Relaxed structures: Zr2PbO2

The amount of Hf in Zr2PbO2 was varied, by putting it in place of one Zr atom in cells of 25 and 10 atoms. In each cell the atoms and the lattice relaxed.

Zr2PbO2 (I4/mmm), relaxed in PBEsol:
{"group": "I4/mmm", "cell": {"a": 3.664, "c": 11.879}, "sites": [["O", "4d", 0, 0.5, 0.25], ["Pb", "2a", 0, 0, 0], ["Zr", "4e", 0, 0, 0.3462]]}

Zr2PbO2 (I4/mmm), relaxed in r2SCAN+rVV10:
{"group": "I4/mmm", "cell": {"a": 3.68, "c": 11.921}, "sites": [["O", "4d", 0, 0.5, 0.25], ["Pb", "2a", 0, 0, 0], ["Zr", "4e", 0, 0, 0.3464]]}

Zr2PbO2 (I4/mmm), relaxed in HSE06:
{"group": "I4/mmm", "cell": {"a": 3.677, "c": 11.927}, "sites": [["O", "4d", 0, 0.5, 0.25], ["Pb", "2a", 0, 0, 0], ["Zr", "4e", 0, 0, 0.3458]]}

Zr2PbO2 (I4/mmm), relaxed in HSEsol:
{"group": "I4/mmm", "cell": {"a": 3.649, "c": 11.829}, "sites": [["O", "4d", 0, 0.5, 0.25], ["Pb", "2a", 0, 0, 0], ["Zr", "4e", 0, 0, 0.3461]]}

Hf substituting for Zr in Zr2PbO2 (I4/mmm), 10% Hf, relaxed in r2SCAN:
{"group": "I4", "cell": {"a": 8.249, "c": 11.962}, "sites": [["Hf", "2a", 0, 0, 0.2613], ["O", "4b", 0, 0.5, 0.3503], ["O", "8c", 0.0991, 0.1989, 0.35], ["O", "8c", 0.1007, 0.1999, 0.8489], ["Pb", "2a", 0, 0, 0.5997], ["Pb", "8c", 0.0994, 0.7022, 0.1003], ["Zr", "2a", 0, 0, 0.943], ["Zr", "8c", 0.0996, 0.6993, 0.7527], ["Zr", "8c", 0.101, 0.6989, 0.447]]}

Hf substituting for Zr in Zr2PbO2 (I4/mmm), 10% Hf, relaxed in PBEsol:
{"group": "I4", "cell": {"a": 8.189, "c": 11.869}, "sites": [["Hf", "2a", 0, 0, 0.2591], ["O", "4b", 0, 0.5, 0.3503], ["O", "8c", 0.0992, 0.199, 0.3497], ["O", "8c", 0.1007, 0.1998, 0.8493], ["Pb", "2a", 0, 0, 0.5997], ["Pb", "8c", 0.0998, 0.7013, 0.1003], ["Zr", "2a", 0, 0, 0.9445], ["Zr", "8c", 0.0994, 0.6996, 0.7528], ["Zr", "8c", 0.1007, 0.6992, 0.4469]]}

Hf substituting for Zr in Zr2PbO2 (I4/mmm), 10% Hf, relaxed in r2SCAN+rVV10:
{"group": "I4", "cell": {"a": 8.223, "c": 11.913}, "sites": [["Hf", "2a", 0, 0, 0.2608], ["O", "4b", 0, 0.5, 0.3503], ["O", "8c", 0.0991, 0.1989, 0.3501], ["O", "8c", 0.1008, 0.1999, 0.8487], ["Pb", "2a", 0, 0, 0.5997], ["Pb", "8c", 0.099, 0.7024, 0.1003], ["Zr", "2a", 0, 0, 0.9434], ["Zr", "8c", 0.0997, 0.6992, 0.7523], ["Zr", "8c", 0.101, 0.6989, 0.4474]]}

Hf substituting for Zr in Zr2PbO2 (I4/mmm), 10% Hf, relaxed in HSE06:
{"group": "I4", "cell": {"a": 8.219, "c": 11.926}, "sites": [["Hf", "2a", 0, 0, 0.2618], ["O", "4b", 0, 0.5, 0.3503], ["O", "8c", 0.0994, 0.1994, 0.3509], ["O", "8c", 0.1007, 0.2001, 0.8484], ["Pb", "2a", 0, 0, 0.5998], ["Pb", "8c", 0.0989, 0.7029, 0.1002], ["Zr", "2a", 0, 0, 0.941], ["Zr", "8c", 0.0999, 0.6989, 0.7527], ["Zr", "8c", 0.1011, 0.6986, 0.4471]]}

Hf substituting for Zr in Zr2PbO2 (I4/mmm), 25% Hf, relaxed in r2SCAN (doubtful):
10
Lattice="-3.6835 3.6835 0 -3.6866 -3.6866 0 1.8433 1.8433 5.9784" pbc="T T T"
Zr -1.842 1.842 1.785
Zr -1.843 -1.843 1.879
O -1.831 -0.001 3.001
O 0.001 1.831 3.001
O -3.684 1.853 3.001
O -1.853 3.684 3.001
Hf 0 0 4.062
Zr -3.685 -0.002 4.195
Pb -1.843 -1.843 5.972
Pb -1.842 1.842 5.974

Hf substituting for Zr in Zr2PbO2 (I4/mmm), 25% Hf, relaxed in PBEsol:
10
Lattice="-3.6582 3.6582 0 -3.6607 -3.6607 0 1.8304 1.8304 5.9303" pbc="T T T"
Zr -1.83 -1.83 1.847
Zr -1.829 1.829 1.782
O -1.82 0 2.976
O -3.658 1.838 2.976
O 0 1.82 2.976
O -1.838 3.658 2.976
Zr -3.659 -0.001 4.149
Hf 0 0 4.05
Pb -1.83 -1.83 5.925
Pb -1.829 1.829 5.926

Hf substituting for Zr in Zr2PbO2 (I4/mmm), 25% Hf, relaxed in r2SCAN+rVV10:
10
Lattice="-3.672 3.672 0 -3.6745 -3.6745 0 1.8373 1.8373 5.9509" pbc="T T T"
Zr -1.836 1.836 1.779
Zr -1.837 -1.837 1.856
O -1.825 -0.001 2.987
O -3.673 1.847 2.987
O 0.001 1.825 2.987
O -1.847 3.673 2.987
Hf 0 0 4.056
Zr -3.673 -0.001 4.173
Pb -1.837 -1.837 5.945
Pb -1.836 1.836 5.946

Hf substituting for Zr in Zr2PbO2 (I4/mmm), 25% Hf, relaxed in HSE06:
10
Lattice="-3.6716 3.6716 0 -3.6749 -3.6749 0 1.8374 1.8374 5.9674" pbc="T T T"
Zr -1.836 1.836 1.774
Zr -1.837 -1.837 1.895
O -1.829 0 2.991
O -3.672 1.843 2.991
O 0 1.829 2.991
O -1.843 3.672 2.991
Hf 0 0 4.049
Zr -3.673 -0.002 4.195
Pb -1.837 -1.837 5.963
Pb -1.836 1.836 5.964

Hf substituting for Zr in Zr2PbO2 (I4/mmm), 25% Hf, relaxed in HSEsol:
10
Lattice="-3.643 3.643 0 -3.6456 -3.6456 0 1.8228 1.8228 5.9146" pbc="T T T"
Zr -1.822 1.822 1.763
Zr -1.823 -1.823 1.864
O -1.815 0.001 2.965
O -3.642 1.828 2.965
O -0.001 1.815 2.965
O -1.828 3.642 2.965
Hf 0 0 4.026
Zr -3.644 -0.001 4.154
Pb -1.823 -1.823 5.91
Pb -1.822 1.822 5.911
